Crystal record: In2BN2As (P3m1)

This crystal was modelled from In2AlN2P (P3m1; itself made from InN by substitution) by replacing P by As, then replacing Al by B.

How was it computed?
The geometry is from r2SCAN (our DFT code, 500 eV cutoff) under symmetry constraints. Values from PBEsol (our DFT code) and the machine-learned potential PET-OMat-S follow a separate relaxation.

Computing times, on virtual CPUs of a shared AMD EPYC server
Method | k-points | One run
r2SCAN (our DFT code) | 10×10×2 | 74 s on 1 CPU
PBEsol (our DFT code) | 10×10×2 | 36 s on 1 CPU
MS-PBEl (VASP) | 10×10×2 | not given
HSE06 (VASP) | 10×10×2 | not given
PET-OMat-S | n/a | under 1 s on 1 CPU
One run is the wall time to compute the 12-atom cell from scratch, at fixed geometry with those k-points, plus any analysis of its bands, orbitals and charges, which differs between methods. HSE06 (VASP) takes its exact exchange from every second k-point along each axis.

An atom moved by 0.9 Å as the cell relaxed, so its bonds may not be those that it was built with. A machine-learned potential finds that this structure, once disturbed, distorts and gains at least 252 meV per atom. The density of states is a broadened average over interpolated bands, and can be 20% or more from the value at the Fermi level itself.

Where are the atoms?
The crystal is trigonal (P3m1). Its primitive cell in extended XYZ format, in Å:
12
Lattice="3.2931 0 0 -1.6466 2.8519 0 0 0 20.1667" pbc="T T T"
N 1.647 0.951 2.164
N 1.647 0.951 8.048
N 0 0 19.359
N 1.647 0.951 17.382
B 1.647 0.951 6.57
B 0 0 17.897
As 0 0 5.7
As 0 0 11.656
In 0 0 3.083
In 1.647 0.951 0.046
In 0 0 9.062
In 1.647 0.951 15.194

What does the calculation predict?
Method | Formation energy (eV/atom) | Volume per atom (Å³) | Density of states within 0.4 eV of E_F (states/eV per atom) | Highest phonon at Γ (cm⁻¹)
r2SCAN | 0.102 | 15.78 | 0.12 | 1142
PBEsol | 0.145 | 15.32 | 0.14 | 1115
PET-OMat-S | 0.179 | 16.09 | n/a | 1108

It has no band gap in r2SCAN, and the states at the Fermi level are mainly In p, As p and N p. It has none in HSE06 either.

What is known of its stability?
At 0 K, r2SCAN finds it unstable, with imaginary vibration at the zone centre (down to 278i cm⁻¹). In r2SCAN it is unstable against its elements.